Relaxed structures: InGeS3

In a sheet of InGeS3, one In atom in 8 was replaced by Zn or Cd. All runs used one cell of 40 atoms, in which the atoms and the in-plane lattice relaxed.

A sheet of InGeS3, relaxed in r2SCAN:
40
Lattice="12.6451 0 0 -6.3226 10.951 0 0 0 16.4565" pbc="T T F"
S 4.156 0 6.541
S 10.479 0 6.541
S 1.083 1.876 6.541
S 7.406 1.876 6.541
S -2.078 3.599 6.541
S 4.245 3.599 6.541
S 0.995 5.476 6.541
S 7.317 5.476 6.541
S -2.078 7.352 6.541
S 4.245 7.352 6.541
S -5.239 9.075 6.541
S 1.083 9.075 6.541
Ge 0 0 7.06
Ge 6.323 0 7.06
Ge -3.161 5.476 7.06
Ge 3.161 5.476 7.06
In 3.161 1.825 8.228
In 9.484 1.825 8.228
In 0 3.65 8.228
In 6.323 3.65 8.228
In 0 7.301 8.228
In 6.323 7.301 8.228
In -3.161 9.126 8.228
In 3.161 9.126 8.228
Ge 0 0 9.397
Ge 6.323 0 9.397
Ge -3.161 5.476 9.397
Ge 3.161 5.476 9.397
S 2.167 0 9.915
S 8.489 0 9.915
S -1.083 1.876 9.915
S 5.239 1.876 9.915
S 2.078 3.599 9.915
S 8.401 3.599 9.915
S -0.995 5.476 9.915
S 5.328 5.476 9.915
S -4.245 7.352 9.915
S 2.078 7.352 9.915
S -1.083 9.075 9.915
S 5.239 9.075 9.915

A sheet of InGeS3, relaxed in PBEsol:
40
Lattice="12.5494 0 0 -6.2747 10.8681 0 0 0 16.4565" pbc="T T F"
S 4.105 0 6.534
S 10.379 0 6.534
S 1.085 1.879 6.534
S 7.36 1.879 6.534
S -2.052 3.555 6.534
S 4.222 3.555 6.534
S 0.967 5.434 6.534
S 7.242 5.434 6.534
S -2.052 7.313 6.534
S 4.222 7.313 6.534
S -5.19 8.989 6.534
S 1.085 8.989 6.534
Ge 0 0 7.056
Ge 6.275 0 7.056
Ge -3.137 5.434 7.056
Ge 3.137 5.434 7.056
In 3.137 1.811 8.228
In 9.412 1.811 8.228
In 0 3.623 8.228
In 6.275 3.623 8.228
In 0 7.245 8.228
In 6.275 7.245 8.228
In -3.137 9.057 8.228
In 3.137 9.057 8.228
Ge 0 0 9.4
Ge 6.275 0 9.4
Ge -3.137 5.434 9.4
Ge 3.137 5.434 9.4
S 2.17 0 9.922
S 8.445 0 9.922
S -1.085 1.879 9.922
S 5.19 1.879 9.922
S 2.052 3.555 9.922
S 8.327 3.555 9.922
S -0.967 5.434 9.922
S 5.307 5.434 9.922
S -4.222 7.313 9.922
S 2.052 7.313 9.922
S -1.085 8.989 9.922
S 5.19 8.989 9.922

A sheet of InGeS3, relaxed in r2SCAN+D3(BJ)-ATM:
40
Lattice="12.6004 0 0 -6.3002 10.9123 0 0 0 16.4565" pbc="T T F"
S 4.137 0 6.54
S 10.438 0 6.54
S 1.081 1.873 6.54
S 7.382 1.873 6.54
S -2.069 3.583 6.54
S 4.232 3.583 6.54
S 0.987 5.456 6.54
S 7.288 5.456 6.54
S -2.069 7.329 6.54
S 4.232 7.329 6.54
S -5.219 9.039 6.54
S 1.081 9.039 6.54
Ge 0 0 7.06
Ge 6.3 0 7.06
Ge -3.15 5.456 7.06
Ge 3.15 5.456 7.06
In 3.15 1.819 8.228
In 9.45 1.819 8.228
In 0 3.637 8.228
In 6.3 3.637 8.228
In 0 7.275 8.228
In 6.3 7.275 8.228
In -3.15 9.094 8.228
In 3.15 9.094 8.228
Ge 0 0 9.396
Ge 6.3 0 9.396
Ge -3.15 5.456 9.396
Ge 3.15 5.456 9.396
S 2.163 0 9.916
S 8.463 0 9.916
S -1.081 1.873 9.916
S 5.219 1.873 9.916
S 2.069 3.583 9.916
S 8.369 3.583 9.916
S -0.987 5.456 9.916
S 5.313 5.456 9.916
S -4.232 7.329 9.916
S 2.069 7.329 9.916
S -1.081 9.039 9.916
S 5.219 9.039 9.916

Zn substituting for In in a sheet of InGeS3, 1 in 8, spin-polarized, relaxed in r2SCAN:
40
Lattice="12.6043 0 0 -6.3022 10.9157 0 0 0 16.4565" pbc="T T F"
S 4.134 0.013 6.543
S 7.397 1.871 6.543
S 4.229 3.593 6.543
S -2.075 7.324 6.543
S 1.073 9.032 6.543
S 4.148 10.914 6.543
S 1.038 1.92 6.579
S -2.008 3.599 6.579
S 0.97 5.397 6.579
S 7.302 5.452 6.552
S 4.222 7.324 6.552
S -5.222 9.055 6.552
Ge 0.009 0.027 7.042
Ge -3.132 5.436 7.042
Ge 3.123 5.452 7.042
Ge 6.302 0 7.061
In 3.099 1.849 8.228
In 9.505 1.849 8.228
Zn 0 3.639 8.228
In 6.302 3.614 8.228
In 0 7.217 8.228
In 6.302 7.277 8.228
In -3.13 9.109 8.228
In 3.13 9.109 8.228
Ge -0.009 0.027 9.415
Ge 6.302 0 9.396
Ge 3.132 5.436 9.415
Ge -3.123 5.452 9.415
S 8.47 0.013 9.914
S -1.038 1.92 9.878
S 5.207 1.871 9.914
S 2.008 3.599 9.878
S 8.375 3.593 9.913
S -0.97 5.397 9.878
S 5.302 5.452 9.904
S -4.222 7.324 9.904
S 2.075 7.324 9.913
S -1.073 9.032 9.914
S 5.222 9.055 9.904
S -4.148 10.914 9.913

Zn substituting for In in a sheet of InGeS3, 1 in 8, spin-polarized, relaxed in PBEsol:
40
Lattice="12.5015 0 0 -6.2507 10.8266 0 0 0 16.4565" pbc="T T F"
S 4.079 0.013 6.536
S 10.343 0 6.535
S 7.348 1.874 6.536
S 4.205 3.545 6.535
S 7.223 5.406 6.544
S -2.047 7.282 6.535
S 4.196 7.281 6.544
S 1.074 8.939 6.536
S -5.168 8.966 6.544
S 1.029 1.936 6.579
S -1.963 3.554 6.579
S 0.934 5.336 6.579
Ge 0.008 0.03 7.041
Ge -3.103 5.392 7.041
Ge 3.096 5.405 7.041
Ge 6.251 0 7.057
In 3.074 1.834 8.228
In 9.427 1.834 8.228
Zn 0 3.609 8.228
In 6.251 3.587 8.228
In 0 7.159 8.228
In 6.251 7.218 8.228
In -3.107 9.033 8.228
In 3.107 9.033 8.228
Ge -0.008 0.03 9.415
Ge 6.251 0 9.399
Ge -3.096 5.405 9.415
Ge 3.103 5.392 9.415
S 2.158 0 9.922
S 8.422 0.013 9.921
S -1.029 1.936 9.877
S 5.153 1.874 9.921
S 8.297 3.545 9.922
S 1.963 3.554 9.877
S -0.934 5.336 9.877
S 5.278 5.406 9.913
S -4.196 7.281 9.913
S 2.047 7.282 9.922
S -1.074 8.939 9.921
S 5.168 8.966 9.913

Zn substituting for In in a sheet of InGeS3, 1 in 8, spin-polarized, relaxed in r2SCAN+D3(BJ)-ATM:
40
Lattice="12.559 0 0 -6.2795 10.8765 0 0 0 16.4565" pbc="T T F"
S 4.115 0.013 6.542
S 7.373 1.868 6.542
S 4.216 3.577 6.542
S -2.066 7.301 6.542
S 1.071 8.996 6.542
S 4.129 10.875 6.542
S 1.035 1.918 6.579
S -1.996 3.583 6.579
S 0.961 5.376 6.579
S 7.272 5.433 6.551
S 4.209 7.301 6.551
S -5.201 9.02 6.551
Ge 0.009 0.028 7.043
Ge -3.12 5.417 7.043
Ge 3.111 5.432 7.043
Ge 6.28 0 7.061
In 3.088 1.843 8.228
In 9.471 1.843 8.228
Zn 0 3.625 8.228
In 6.28 3.601 8.228
In 0 7.191 8.228
In 6.28 7.251 8.228
In -3.119 9.076 8.228
In 3.119 9.076 8.228
Ge -0.009 0.028 9.414
Ge 6.28 0 9.395
Ge -3.111 5.432 9.414
Ge 3.12 5.417 9.414
S 8.444 0.013 9.915
S -1.035 1.918 9.878
S 5.186 1.868 9.915
S 1.997 3.583 9.878
S 8.343 3.577 9.914
S -0.961 5.376 9.878
S 5.287 5.433 9.906
S -4.209 7.301 9.906
S 2.066 7.301 9.914
S -1.071 8.996 9.915
S 5.201 9.02 9.906
S -4.129 10.875 9.914

Cd substituting for In in a sheet of InGeS3, 1 in 8, relaxed in r2SCAN:
40
Lattice="12.6587 0 0 -6.3293 10.9628 0 0 0 16.4565" pbc="T T F"
S 4.162 0.005 6.547
S 10.507 0 6.545
S 1.113 1.84 6.506
S 7.418 1.874 6.547
S 4.24 3.618 6.545
S 10.531 3.598 6.506
S 1.015 5.525 6.506
S -2.089 7.344 6.545
S 1.079 9.083 6.547
S 7.319 5.481 6.561
S 4.252 7.366 6.561
S -5.241 9.079 6.561
Ge 0.018 0.009 7.042
Ge 3.148 5.492 7.042
Ge 9.493 5.461 7.042
Ge 6.329 0 7.061
In 3.133 1.845 8.228
In 9.526 1.845 8.228
In 6.329 3.632 8.228
Cd 0 3.654 8.228
In 0 7.272 8.228
In 6.329 7.309 8.228
In -3.146 9.147 8.228
In 3.146 9.147 8.228
Ge 6.329 0 9.395
Ge 12.641 0.009 9.415
Ge -3.148 5.492 9.415
Ge 3.166 5.461 9.415
S 2.151 0 9.911
S 8.497 0.005 9.91
S 5.241 1.874 9.91
S 8.419 3.618 9.911
S 5.34 5.481 9.895
S 2.089 7.344 9.911
S -4.252 7.366 9.895
S -1.079 9.083 9.91
S 5.241 9.079 9.895
S 11.546 1.84 9.95
S 2.128 3.598 9.95
S -1.015 5.525 9.95

Cd substituting for In in a sheet of InGeS3, 1 in 8, relaxed in PBEsol:
40
Lattice="12.5541 0 0 -6.2771 10.8722 0 0 0 16.4565" pbc="T T F"
S 4.106 0.007 6.54
S 10.4 0.001 6.536
S 1.11 1.852 6.505
S 7.369 1.877 6.54
S 10.465 3.549 6.505
S 4.215 3.57 6.536
S 0.98 5.471 6.505
S -2.061 7.302 6.536
S 1.079 8.988 6.54
S 7.24 5.433 6.552
S 4.224 7.322 6.552
S -5.187 8.989 6.552
Ge 0.016 0.011 7.041
Ge 3.121 5.444 7.041
Ge 9.417 5.417 7.041
Ge 6.277 0 7.057
In 3.107 1.83 8.228
In 9.447 1.83 8.228
Cd 0 3.624 8.228
In 6.277 3.603 8.228
In 0 7.212 8.228
In 6.277 7.248 8.228
In -3.12 9.071 8.228
In 3.12 9.071 8.228
Ge 6.277 0 9.399
Ge 12.538 0.011 9.416
Ge -3.121 5.444 9.416
Ge 3.137 5.417 9.416
S 2.154 0.001 9.921
S 8.448 0.007 9.917
S 5.185 1.877 9.917
S 8.339 3.57 9.921
S 5.314 5.433 9.904
S -4.224 7.322 9.904
S 2.061 7.302 9.921
S -1.079 8.988 9.917
S 5.187 8.989 9.904
S 11.444 1.852 9.951
S 2.089 3.549 9.951
S -0.98 5.471 9.951

Cd substituting for In in a sheet of InGeS3, 1 in 8, relaxed in r2SCAN+D3(BJ)-ATM:
40
Lattice="12.6124 0 0 -6.3062 10.9227 0 0 0 16.4565" pbc="T T F"
S 4.143 0.006 6.546
S 10.465 0 6.544
S 1.11 1.838 6.505
S 7.393 1.871 6.546
S 4.227 3.601 6.544
S 10.496 3.581 6.505
S 1.006 5.504 6.505
S -2.079 7.321 6.544
S 1.077 9.046 6.546
S 7.289 5.461 6.56
S 4.238 7.342 6.56
S -5.22 9.043 6.56
Ge 0.017 0.01 7.042
Ge 9.459 5.441 7.042
Ge 3.136 5.471 7.042
Ge 6.306 0 7.062
In 3.121 1.839 8.228
In 9.491 1.839 8.228
Cd 0 3.641 8.228
In 6.306 3.619 8.228
In 0 7.245 8.228
In 6.306 7.282 8.228
In -3.134 9.113 8.228
In 3.134 9.113 8.228
Ge 6.306 0 9.395
Ge 12.595 0.01 9.414
Ge 3.153 5.441 9.414
Ge -3.136 5.471 9.414
S 2.148 0 9.912
S 8.47 0.006 9.911
S 5.219 1.871 9.911
S 8.386 3.601 9.912
S 5.324 5.461 9.896
S -4.238 7.342 9.896
S 2.079 7.321 9.912
S -1.077 9.046 9.911
S 5.22 9.043 9.896
S 11.502 1.838 9.951
S 2.116 3.581 9.951
S -1.006 5.504 9.951
